KLu2NbO6 (R3)

KLu2NbO6 was modelled from LiLa2NbO6 (R3) by replacing La by Lu, then replacing Li by K.

Structure relaxed by r2SCAN in a DFT program. Relaxed separately: the hybrid HSE06, PBEsol and the hybrid HSE03+SOC.

Computing times, on virtual CPUs of a shared AMD EPYC server
Method | k-points | One run
r2SCAN | 6×6×6 | 86 s on 1 CPU
PBEsol | 6×6×6 | 62 s on 1 CPU
r2SCAN+D3(BJ)-ATM | 6×6×6 | 2.6 min on 1 CPU
HSE06 | 3×3×3 | 71 s on 1 CPU
HSE03+SOC | 3×3×3 | 5.1 min on 2 CPUs
One run is the wall time to compute the 10-atom cell from scratch, at fixed geometry with those k-points, plus any analysis of its bands, orbitals and charges, which differs between methods. Semilocal runs correct the energies, forces and stresses of HSE06 and HSE03+SOC for a coarse k-mesh, and a single run's time leaves them out.

HSE03 is the screened hybrid HSE with about the range that was first printed for it, which is shorter than HSE06's. The HSE06 k-mesh is coarse, which can put its gap about 0.05 eV off.

Property | r2SCAN | HSE06 | PBEsol | HSE03+SOC
Band gap (eV) | 4.00 | 5.31 | 3.60 | 5.03
Formation energy (eV/atom) | −3.236 | −3.072 | −3.024 | n/a
Volume per atom (Å³) | 14.04 | 14.13 | 13.88 | 14.13
Mean static permittivity | 14.2 | n/a | 15.0 | n/a
Bulk modulus (GPa) | n/a | 125 | 124 | 125
Long-wavelength refractive index | 1.98 | n/a | 2.07 | n/a
Shear modulus (GPa) | n/a | 56 | 54 | 56
Debye temperature from elasticity (K) | n/a | 395 | 385 | 394
Highest TO phonon at Γ (cm⁻¹) | 701 | 712 | 689 | 710

In r2SCAN the gap is direct; the valence edge is mainly O p; the conduction edge is mainly Nb d.

At 0 K, r2SCAN finds no imaginary vibration at the zone centre.

{"space_group": "R3 (No. 146, hexagonal axes)", "abc_angstrom": [5.655, 5.655, 15.211], "angles": [90, 90, 120], "sites": [["K", "3a", 0, 0, 0.0278], ["O", "9b", 0.0377, 0.581, 0.0634], ["O", "9b", 0.0225, 0.3557, 0.215], ["Nb", "3a", 0, 0, 0.4888], ["Lu", "3a", 0, 0, 0.7978], ["Lu", "3a", 0, 0, 0.2872]]}

K has 3 O at 2.54 Å; Lu has 6 O at 2.12 to 2.33 Å; Nb has 6 O at 1.98 to 2.05 Å.